CaPbGeO4 (Fdd2)

CaPbGeO4 was modelled from Ca2GeO4 (Fddd) by replacing 50% of the Ca by Pb in an ordered pattern.

How was it computed?
We optimised the atoms and lattice with plane-wave PBEsol, keeping the symmetry. For comparison we relaxed it with the hybrid HSE06 and the machine-learned potential SevenNet-0.

Computing times, on virtual CPUs of a shared AMD EPYC server
Method | k-points | One run
PBEsol | 5×5×5 | 54 s on 1 CPU
r2SCAN | 5×5×5 | 58 s on 1 CPU
PBEsol0 | 3×3×3 | 77 s on 1 CPU
HSE06 | 3×3×3 | 78 s on 1 CPU
SevenNet-0 | n/a | under 1 s on 1 CPU
One run is the wall time to compute the 14-atom cell from scratch, at fixed geometry with those k-points, plus any analysis of its bands, orbitals and charges, which differs between methods. Semilocal runs correct the energies, forces and stresses of PBEsol0 and HSE06 for a coarse k-mesh, and a single run's time leaves them out.

Spin-orbit coupling is left out of the properties listed below, though the crystal holds Pb. The HSE06 k-mesh is coarse, which can put its gap about 0.05 eV off.

Where are the atoms?
data_CaPbGeO4
_symmetry_space_group_name_H-M 'Fdd2'
_symmetry_Int_Tables_number 43
_cell_length_a 6.488
_cell_length_b 12.756
_cell_length_c 10.031
_cell_angle_alpha 90
_cell_angle_beta 90
_cell_angle_gamma 90
loop_
_atom_site_label
_atom_site_fract_x
_atom_site_fract_y
_atom_site_fract_z
O1 0.1328 0.0825 0.6353
O2 0.0767 0.1898 0.1119
Pb1 0 0 0.07
Ca1 0 0 0.438
Ge1 0 0 0.7475

Ca has 6 O at 2.33 to 2.40 Å; Ge has 4 O at 1.76 to 1.78 Å; Pb has 6 O at 2.49 to 2.69 Å.

What does the calculation predict?
Property | PBEsol | HSE06 | SevenNet-0
Band gap (eV) | 2.97 | 4.20 | n/a
Formation energy (eV/atom) | −2.021 | −1.984 | −2.018
Volume per atom (Å³) | 14.82 | 15.07 | 15.58
Bulk modulus (GPa) | 85 | n/a | n/a
Harmonic-mean hole mass (m_e) | 1.43 | 1.37 | n/a
Mean electronic permittivity | 4.55 | n/a | n/a

In PBEsol the valence edge is mainly O p and Pb s.

What is known of its stability?
At 0 K, PBEsol finds no imaginary vibration at the zone centre, though r2SCAN in a DFT program finds a vibration that is very soft or unstable.